Crystal record: TiSi4C5 (I-4)

TiSi4C5 was modelled from SnSi4C5 (I-4; itself made from SiC by substitution) by replacing Sn by Ti.

Method
The geometry is from r2SCAN (our DFT code, 500 eV cutoff) under symmetry constraints. Single-point runs followed with the hybrid HSE06 (our DFT code).

Computing times, on virtual CPUs of a shared AMD EPYC server
Method | k-points | One run
r2SCAN (our DFT code) | 7×7×7 | 33 s on 1 CPU
v2-sregTM (VASP) | 7×7×7 | not given
mBJ (VASP) | 7×7×7 | not given
HSEsol (VASP) | 4×4×4 | not given
HSE06 (our DFT code) | 4×4×4 | 48 s on 1 CPU
One run is the wall time to compute the 10-atom cell from scratch, at fixed geometry with those k-points, plus any analysis of its bands, orbitals and charges, which differs between methods.

The formation energy's elemental references include diamond-cubic C. For the thermal conductivity, force constants were fitted to randomly displaced supercells, with k-meshes of their own, for the phonons' Boltzmann equation with three-phonon, four-phonon and isotope scattering. The crystal is perfect, ordered and at its 0 K volume, and conduction and scattering by electrons are left out. With r2SCAN or PBEsol, half of about 90 measured crystals came within a fifth and nine in ten within a factor of 2, not counting the softest and most anharmonic, for which no value is given. A learned potential lacks long-range dipole forces, and is typically 10 to 25% from DFT.

Structure
The crystal is tetragonal (I-4). Its primitive cell in extended XYZ format, in Å:
10
Lattice="-3.498 3.498 2.2226 3.498 -3.498 2.2226 3.498 3.498 -2.2226" pbc="T T T"
C 2.028 4.24 1.187
C 0.742 1.47 1.036
C 2.756 2.028 -1.187
C 1.47 -0.742 3.409
C 3.498 0 1.111
Si 2.116 0.697 -0.003
Si 0.697 4.88 0.003
Si 2.801 -1.382 2.225
Si 1.382 2.801 2.22
Ti 0 0 2.223

Stability
At 0 K, r2SCAN finds no imaginary vibration at the zone centre.

Properties
Property | r2SCAN | HSE06
Band gap (eV) | 2.18 | 2.69
Formation energy (eV/atom) | −0.270 | n/a
Volume per atom (Å³) | 10.88 | n/a
Mean lattice thermal conductivity at 300 K (W/(m K)) | 125 | n/a

In r2SCAN the gap is indirect; the valence edge is mainly C p; the conduction edge is mainly Ti d and Si p. The tight-binding model GFN1-xTB disagrees on the band gap, giving 1.19 eV.